Relaxed structures: CuAlS2

In CuAlS2, every Cu atom was replaced by Ag or Au. Each began in the structure of CuAlS2, and the atoms and the lattice relaxed within its symmetry.

CuAlS2 (I-42d), relaxed in WC (GPAW):
{"group": "I-42d", "cell": {"a": 5.269, "c": 10.476}, "sites": [["Al", "4b", 0, 0, 0.5], ["Cu", "4a", 0, 0, 0], ["S", "8d", 0.2471, 0.75, 0.625]]}

CuAlS2 (I-42d), relaxed in mBEEF (VASP):
{"group": "I-42d", "cell": {"a": 5.327, "c": 10.422}, "sites": [["Al", "4b", 0, 0, 0.5], ["Cu", "4a", 0, 0, 0], ["S", "8d", 0.2391, 0.75, 0.625]]}

CuAlS2 (I-42d), relaxed in TPSSh (VASP):
{"group": "I-42d", "cell": {"a": 5.324, "c": 10.477}, "sites": [["Al", "4b", 0, 0, 0.5], ["Cu", "4a", 0, 0, 0], ["S", "8d", 0.2399, 0.75, 0.625]]}

CuAlS2 (I-42d), relaxed in HSE06 (VASP):
{"group": "I-42d", "cell": {"a": 5.326, "c": 10.448}, "sites": [["Al", "4b", 0, 0, 0.5], ["Cu", "4a", 0, 0, 0], ["S", "8d", 0.2386, 0.75, 0.625]]}

AgAlS2 (I-42d), relaxed in r2SCAN (VASP):
{"group": "I-42d", "cell": {"a": 5.723, "c": 10.34}, "sites": [["Ag", "4a", 0, 0, 0], ["Al", "4b", 0, 0, 0.5], ["S", "8d", 0.2047, 0.75, 0.625]]}

AgAlS2 (I-42d), relaxed in WC (GPAW):
{"group": "I-42d", "cell": {"a": 5.638, "c": 10.448}, "sites": [["Ag", "4a", 0, 0, 0], ["Al", "4b", 0, 0, 0.5], ["S", "8d", 0.2123, 0.75, 0.625]]}

AgAlS2 (I-42d), relaxed in mBEEF (VASP):
{"group": "I-42d", "cell": {"a": 5.747, "c": 10.392}, "sites": [["Ag", "4a", 0, 0, 0], ["Al", "4b", 0, 0, 0.5], ["S", "8d", 0.2009, 0.75, 0.625]]}

AgAlS2 (I-42d), relaxed in TPSSh (VASP):
{"group": "I-42d", "cell": {"a": 5.755, "c": 10.343}, "sites": [["Ag", "4a", 0, 0, 0], ["Al", "4b", 0, 0, 0.5], ["S", "8d", 0.2035, 0.75, 0.625]]}

AuAlS2 (I-42d), unstable to distortion according to a learned potential, relaxed in r2SCAN (VASP):
{"group": "I-42d", "cell": {"a": 5.614, "c": 10.539}, "sites": [["Al", "4b", 0, 0, 0.5], ["Au", "4a", 0, 0, 0], ["S", "8d", 0.211, 0.75, 0.625]]}

AuAlS2 (I-42d), unstable to distortion according to a learned potential, relaxed in mBEEF (VASP):
{"group": "I-42d", "cell": {"a": 5.582, "c": 10.6}, "sites": [["Al", "4b", 0, 0, 0.5], ["Au", "4a", 0, 0, 0], ["S", "8d", 0.2121, 0.75, 0.625]]}

AuAlS2 (I-42d), unstable to distortion according to a learned potential, relaxed in TPSSh (VASP):
{"group": "I-42d", "cell": {"a": 5.646, "c": 10.548}, "sites": [["Al", "4b", 0, 0, 0.5], ["Au", "4a", 0, 0, 0], ["S", "8d", 0.2093, 0.75, 0.625]]}
